Relaxed structures: VNiAs

A uniaxial stress strained VNiAs along [100]. Positive strain is tensile. The atoms and the rest of the lattice relaxed, so that the only stress is the imposed one.

VNiAs (Pnma), relaxed in r2SCAN:
{"group": "Pnma", "cell": {"a": 6.162, "b": 3.523, "c": 7.096}, "sites": [["As", "4c", 0.2247, 0.75, 0.6358], ["Ni", "4c", 0.1458, 0.25, 0.4364], ["V", "4c", 0.027, 0.25, 0.8524]]}

VNiAs (Pnma), relaxed in HSE06:
{"group": "Pnma", "cell": {"a": 6.24, "b": 3.441, "c": 7.109}, "sites": [["As", "4c", 0.2221, 0.75, 0.6389], ["Ni", "4c", 0.1431, 0.25, 0.4349], ["V", "4c", 0.0277, 0.25, 0.8631]]}

VNiAs (Pnma), +1% uniaxial strain along [100], relaxed in r2SCAN:
{"group": "Pnma", "cell": {"a": 6.223, "b": 3.504, "c": 7.094}, "sites": [["As", "4c", 0.2239, 0.75, 0.6365], ["Ni", "4c", 0.1449, 0.25, 0.4362], ["V", "4c", 0.0269, 0.25, 0.8548]]}

VNiAs (Pnma), +1% uniaxial strain along [100], relaxed in PBEsol:
{"group": "Pnma", "cell": {"a": 6.069, "b": 3.548, "c": 7.035}, "sites": [["As", "4c", 0.2299, 0.75, 0.6322], ["Ni", "4c", 0.1462, 0.25, 0.4374], ["V", "4c", 0.0272, 0.25, 0.8424]]}

VNiAs (Pnma), +1% uniaxial strain along [100], relaxed in HSE06:
{"group": "Pnma", "cell": {"a": 6.302, "b": 3.425, "c": 7.105}, "sites": [["As", "4c", 0.222, 0.75, 0.6388], ["Ni", "4c", 0.1424, 0.25, 0.4342], ["V", "4c", 0.0275, 0.25, 0.8639]]}

VNiAs (Pnma), +2% uniaxial strain along [100], relaxed in r2SCAN:
{"group": "Pnma", "cell": {"a": 6.285, "b": 3.486, "c": 7.09}, "sites": [["As", "4c", 0.2233, 0.75, 0.6371], ["Ni", "4c", 0.144, 0.25, 0.4359], ["V", "4c", 0.0268, 0.25, 0.8568]]}

VNiAs (Pnma), +2% uniaxial strain along [100], relaxed in PBEsol:
{"group": "Pnma", "cell": {"a": 6.129, "b": 3.528, "c": 7.029}, "sites": [["As", "4c", 0.2286, 0.75, 0.6333], ["Ni", "4c", 0.1453, 0.25, 0.4373], ["V", "4c", 0.027, 0.25, 0.8451]]}

VNiAs (Pnma), +2% uniaxial strain along [100], relaxed in HSE06:
{"group": "Pnma", "cell": {"a": 6.365, "b": 3.41, "c": 7.098}, "sites": [["As", "4c", 0.222, 0.75, 0.6387], ["Ni", "4c", 0.1416, 0.25, 0.4337], ["V", "4c", 0.0274, 0.25, 0.8645]]}

VNiAs (Pnma), +3% uniaxial strain along [100], relaxed in r2SCAN:
{"group": "Pnma", "cell": {"a": 6.347, "b": 3.469, "c": 7.087}, "sites": [["As", "4c", 0.2229, 0.75, 0.6376], ["Ni", "4c", 0.1432, 0.25, 0.4356], ["V", "4c", 0.0267, 0.25, 0.8586]]}

VNiAs (Pnma), +3% uniaxial strain along [100], relaxed in PBEsol:
{"group": "Pnma", "cell": {"a": 6.189, "b": 3.508, "c": 7.025}, "sites": [["As", "4c", 0.2275, 0.75, 0.6343], ["Ni", "4c", 0.1444, 0.25, 0.4373], ["V", "4c", 0.027, 0.25, 0.8475]]}

VNiAs (Pnma), +3% uniaxial strain along [100], relaxed in HSE06:
{"group": "Pnma", "cell": {"a": 6.427, "b": 3.394, "c": 7.091}, "sites": [["As", "4c", 0.2221, 0.75, 0.6386], ["Ni", "4c", 0.1409, 0.25, 0.4333], ["V", "4c", 0.0273, 0.25, 0.865]]}

VNiAs (Pnma), +3% uniaxial strain along [100], other dimensions held, relaxed in r2SCAN:
{"group": "Pnma", "cell": {"a": 6.347, "b": 3.524, "c": 7.096}, "sites": [["As", "4c", 0.223, 0.75, 0.6368], ["Ni", "4c", 0.1442, 0.25, 0.4364], ["V", "4c", 0.0264, 0.25, 0.8582]]}

VNiAs (Pnma), +3% uniaxial strain along [100], other dimensions held, relaxed in PBEsol:
{"group": "Pnma", "cell": {"a": 6.189, "b": 3.568, "c": 7.041}, "sites": [["As", "4c", 0.2279, 0.75, 0.6328], ["Ni", "4c", 0.1455, 0.25, 0.4374], ["V", "4c", 0.0265, 0.25, 0.8462]]}

VNiAs (Pnma), +3% uniaxial strain along [100], other dimensions held, relaxed in HSE06:
{"group": "Pnma", "cell": {"a": 6.427, "b": 3.441, "c": 7.11}, "sites": [["As", "4c", 0.2221, 0.75, 0.6383], ["Ni", "4c", 0.1418, 0.25, 0.4342], ["V", "4c", 0.0272, 0.25, 0.8654]]}
